Computed properties of C10H8Br2Cl2P2Pt (P-1)

C10H8Br2Cl2P2Pt was modelled from C10H8Br2Cl2N2Pt (P-1) by replacing N by P.

We optimised the atoms and lattice with plane-wave r2SCAN+D3(BJ) in our DFT code, keeping the symmetry. For comparison we relaxed it with the hybrid HSE06+D3(BJ) (our DFT code).

Computing times, on virtual CPUs of a shared AMD EPYC server
Method | k-points | One run
r2SCAN+D3(BJ) (our DFT code) | 8×4×3 | 2.8 min on 1 CPU
r2SCAN+D3(BJ) (VASP) | 8×4×3 | not given
r2SCAN (our DFT code) | 8×4×3 | 1.8 min on 1 CPU
HSE06+D3(BJ) (our DFT code) | 4×2×2 | 2.7 min on 1 CPU
One run is the wall time to compute the 25-atom cell from scratch, at fixed geometry with those k-points, plus any analysis of its bands, orbitals and charges, which differs between methods. Semilocal runs correct the energies, forces and stresses of HSE06+D3(BJ) (our DFT code) for a coarse k-mesh, and a single run's time leaves them out.

An atom moved by 1.8 Å as the cell relaxed, so its bonds may not be those that it was built with. The cell's proportions changed by 38% as it relaxed. Spin-orbit coupling is left out of the properties listed below, though the crystal holds Pt. The formation energy's elemental references include the Br2 molecule, diamond-cubic C and orthorhombic P. HSE06+D3(BJ) (our DFT code): In tests on layered crystals, this functional made a layer's own lattice about 1% too small, and put the layers about 3% too close. The HSE06+D3(BJ) k-mesh is coarse, which can put its gap about 0.05 eV off.

data_C10H8Br2Cl2P2Pt
_symmetry_space_group_name_H-M 'P-1'
_symmetry_Int_Tables_number 2
_cell_length_a 3.97
_cell_length_b 8.435
_cell_length_c 10.339
_cell_angle_alpha 83.69
_cell_angle_beta 88.07
_cell_angle_gamma 88.06
loop_
_atom_site_label
_atom_site_fract_x
_atom_site_fract_y
_atom_site_fract_z
H1 0.4483 0.0227 0.6821
H2 0.2238 0.497 0.4053
H3 0.4384 0.4094 0.2035
H4 0.7282 0.5838 0.0332
C1 0.4625 0.141 0.7122
C2 0.3843 0.7376 0.3669
C3 0.3494 0.5827 0.336
C4 0.4716 0.5331 0.2188
C5 0.6364 0.6305 0.1216
P1 0.3031 0.1735 0.8628
Cl1 0.9635 0.1863 0.1499
Br1 0.7921 0.2143 0.4678
Pt1 0 0 0

Band gap (eV): r2SCAN+D3(BJ) gives 2.11, HSE06+D3(BJ) gives 2.86
Formation energy (eV/atom): r2SCAN+D3(BJ) gives −0.128, HSE06+D3(BJ) gives −0.082
Volume per atom (Å³): r2SCAN+D3(BJ) gives 13.75, HSE06+D3(BJ) gives 13.68

In r2SCAN+D3(BJ) the gap is indirect; the valence edge is mainly Cl p and Pt d; the conduction edge is mainly C p.